Crystal record: GaTaO4 (Cmmm)

The starting structure is a calculated one from the Alexandria database (agm002173244).

How was it computed?
We optimised the atoms and lattice with plane-wave HSE06 in our DFT code, keeping the symmetry. We then ran RPA@r2SCAN (VASP) on the result. For comparison we relaxed it with r2SCAN (our DFT code).

Computing times, on virtual CPUs of a shared AMD EPYC server
Method | k-points | One run
HSE06 (our DFT code) | 5×5×8 | 72 s on 1 CPU
r2SCAN (our DFT code) | 5×5×8 | 21 s on 1 CPU
revTPSS (VASP) | 5×5×8 | not given
HISS (our DFT code) | 4×4×6 | 36 s on 1 CPU
RPA@r2SCAN (VASP) | n/a | not given
One run is the wall time to compute the 6-atom cell from scratch, at fixed geometry with those k-points, plus any analysis of its bands, orbitals and charges, which differs between methods. Semilocal runs correct the energies, forces and stresses of HISS (our DFT code) for a coarse k-mesh, and a single run's time leaves them out. The RPA's time for a cell covers about twenty starts of its program, on the primitive cell and several k-meshes, which count as one run.

The RPA's numerical error is about 5 meV per atom in a crystal with a clear gap and 15 in one without, or at times three times that, so it doesn't resolve smaller differences.

Where are the atoms?
The crystal is orthorhombic (Cmmm). Its primitive cell in POSCAR format:
GaTaO4
1.0
3.2321 -3.3425 0
3.2321 3.3425 0
0 0 3.0227
O Ga Ta
4 1 1
Direct
0.1956 0.1956 0.5
0.8044 0.8044 0.5
0.6925 0.3075 0
0.3075 0.6925 0
0 0 0
0.5 0.5 0.5

What is known of its stability?
At 0 K, HSE06 finds no imaginary vibration at the zone centre, though the machine-learned potential MACE-MPA-0 finds it unstable, with imaginary vibration in a supercell of 48 atoms (down to 32i cm⁻¹).

What does the calculation predict?
Property | HSE06 | r2SCAN | RPA@r2SCAN
Band gap (eV) | 3.70 | 2.54 | n/a
Formation energy (eV/atom) | −2.506 | −2.656 | −2.626
Volume per atom (Å³) | 10.89 | 10.88 | n/a
Harmonic-mean electron mass (m_e) | n/a | 0.662 | n/a
Harmonic-mean hole mass (m_e) | n/a | 1.74 | n/a

In HSE06 the gap is direct.

What has been measured?
A sample of this composition has been made, with a cell that fits P2/c (Wei et al., 2022).